Relaxed structures: Cd2SnSe4

In Cd2SnSe4, a fraction x of the Se atoms was replaced by S. Every composition used one cell of 7 atoms with 4 of these sites, and the atoms and the lattice relaxed.

Cd2SnSe4 (I-42m), relaxed in LDA (GPAW):
{"group": "I-42m", "cell": {"a": 5.838, "c": 11.167}, "sites": [["Cd", "4d", 0, 0.5, 0.25], ["Se", "8i", 0.2303, 0.2303, 0.6089], ["Sn", "2a", 0, 0, 0]]}

Cd2SnSe3S (Cm), relaxed in r2SCAN (our DFT code):
{"group": "Cm", "cell": {"a": 8.624, "b": 8.522, "c": 7.001, "beta": 127.37}, "sites": [["Cd", "4b", 0.4969, 0.2537, 0.4961], ["S", "2a", 0.3736, 0.5, 0.234], ["Se", "2a", 0.3639, 0, 0.219], ["Se", "4b", 0.3858, 0.2409, 0.7762], ["Sn", "2a", 0.4971, 0.5, 0.0025]]}

Cd2SnSe2S2 (Fmm2), relaxed in PBEsol (our DFT code):
{"group": "Fmm2", "cell": {"a": 8.216, "b": 8.445, "c": 10.962}, "sites": [["Cd", "8b", 0.25, 0.25, 0.2535], ["S", "8c", 0, 0.2487, 0.8876], ["Se", "8d", 0.2291, 0, 0.61], ["Sn", "4a", 0, 0, 0.9979]]}

Cd2SnSe2S2 (Fmm2), relaxed in LDA (GPAW):
{"group": "Fmm2", "cell": {"a": 8.03, "b": 8.252, "c": 10.869}, "sites": [["Cd", "8b", 0.25, 0.25, 0.2532], ["S", "8c", 0, 0.2461, 0.3891], ["Se", "8d", 0.2233, 0, 0.6086], ["Sn", "4a", 0, 0, 0.9981]]}

Cd2SnSeS3 (Cm), relaxed in PBEsol (our DFT code):
{"group": "Cm", "cell": {"a": 8.217, "b": 8.34, "c": 6.743, "beta": 126.59}, "sites": [["Cd", "4b", 0.0002, 0.2481, 0.5033], ["S", "2a", 0.3615, 0.5, 0.2339], ["S", "4b", 0.3837, 0.2491, 0.7747], ["Se", "2a", 0.3753, 0, 0.2118], ["Sn", "2a", 0.4956, 0.5, 0.9983]]}

Cd2SnS4 (I-42m), relaxed in PBEsol (our DFT code):
{"group": "I-42m", "cell": {"a": 5.811, "c": 10.687}, "sites": [["Cd", "4d", 0, 0.5, 0.25], ["S", "8i", 0.2457, 0.2457, 0.6127], ["Sn", "2a", 0, 0, 0]]}

Cd2SnS4 (I-42m), relaxed in LDA (GPAW):
{"group": "I-42m", "cell": {"a": 5.664, "c": 10.625}, "sites": [["Cd", "4d", 0, 0.5, 0.25], ["S", "8i", 0.2395, 0.2395, 0.6109], ["Sn", "2a", 0, 0, 0]]}
